Relaxed structures: HgZnSeTe

In HgZnSeTe, one Hg atom in 7 was replaced by Cu or In. All runs used one cell of 28 atoms, in which the atoms and the lattice relaxed.

HgZnSeTe (R3m), relaxed in r2SCAN (VASP):
{"group": "R3m", "cell": {"a": 4.348, "c": 21.227}, "sites": [["Hg", "3a", 0, 0, 0.4977], ["Se", "3a", 0, 0, 0.1186], ["Te", "3a", 0, 0, 0.63], ["Zn", "3a", 0, 0, 0.0037]]}

Cu substituting for Hg in HgZnSeTe (R3m), 1 in 7, spin-polarized, relaxed in r2SCAN (VASP):
{"group": "R3", "cell": {"a": 11.398, "c": 21.019}, "sites": [["Cu", "3a", 0, 0, 0.0771], ["Hg", "9b", 0.0498, 0.2457, 0.7402], ["Hg", "9b", 0.142, 0.7216, 0.0759], ["Se", "3a", 0, 0, 0.4509], ["Se", "9b", 0.0424, 0.2169, 0.1162], ["Se", "9b", 0.1457, 0.7155, 0.4528], ["Te", "3a", 0, 0, 0.9527], ["Te", "9b", 0.0463, 0.2388, 0.6067], ["Te", "9b", 0.1418, 0.7146, 0.942], ["Zn", "3a", 0, 0, 0.5663], ["Zn", "9b", 0.0468, 0.2351, 0.2318], ["Zn", "9b", 0.149, 0.7131, 0.5687]]}

Cu substituting for Hg in HgZnSeTe (R3m), 1 in 7, spin-polarized, relaxed in PBEsol (VASP):
{"group": "R3", "cell": {"a": 11.312, "c": 20.858}, "sites": [["Cu", "3a", 0, 0, 0.3516], ["Hg", "9b", 0.0548, 0.8088, 0.0191], ["Hg", "9b", 0.1378, 0.421, 0.3548], ["Se", "3a", 0, 0, 0.9778], ["Se", "9b", 0.049, 0.8124, 0.6428], ["Se", "9b", 0.1591, 0.4501, 0.9795], ["Te", "3a", 0, 0, 0.4752], ["Te", "9b", 0.0476, 0.8085, 0.1532], ["Te", "9b", 0.141, 0.4274, 0.4884], ["Zn", "3a", 0, 0, 0.8619], ["Zn", "9b", 0.0456, 0.8153, 0.5264], ["Zn", "9b", 0.1445, 0.4313, 0.8636]]}

In substituting for Hg in HgZnSeTe (R3m), 1 in 7, relaxed in r2SCAN (VASP):
{"group": "R3", "cell": {"a": 11.505, "c": 21.429}, "sites": [["Hg", "9b", 0.0502, 0.2351, 0.3097], ["Hg", "9b", 0.1389, 0.7064, 0.6442], ["In", "3a", 0, 0, 0.6502], ["Se", "3a", 0, 0, 0.0248], ["Se", "9b", 0.048, 0.2369, 0.6907], ["Se", "9b", 0.1463, 0.7163, 0.0262], ["Te", "3a", 0, 0, 0.5158], ["Te", "9b", 0.0459, 0.2376, 0.1785], ["Te", "9b", 0.1427, 0.7144, 0.5128], ["Zn", "3a", 0, 0, 0.1382], ["Zn", "9b", 0.0474, 0.2362, 0.8052], ["Zn", "9b", 0.1424, 0.7151, 0.1397]]}

In substituting for Hg in HgZnSeTe (R3m), 1 in 7, relaxed in PBEsol (VASP):
{"group": "R3", "cell": {"a": 11.425, "c": 21.255}, "sites": [["Hg", "9b", 0.0413, 0.8063, 0.0221], ["Hg", "9b", 0.1478, 0.4306, 0.3565], ["In", "3a", 0, 0, 0.3505], ["Se", "3a", 0, 0, 0.9758], ["Se", "9b", 0.0499, 0.8129, 0.6413], ["Se", "9b", 0.1432, 0.4283, 0.976], ["Te", "3a", 0, 0, 0.4853], ["Te", "9b", 0.0478, 0.8092, 0.1537], ["Te", "9b", 0.1418, 0.429, 0.4879], ["Zn", "3a", 0, 0, 0.8617], ["Zn", "9b", 0.0487, 0.8091, 0.5273], ["Zn", "9b", 0.1444, 0.4304, 0.8609]]}
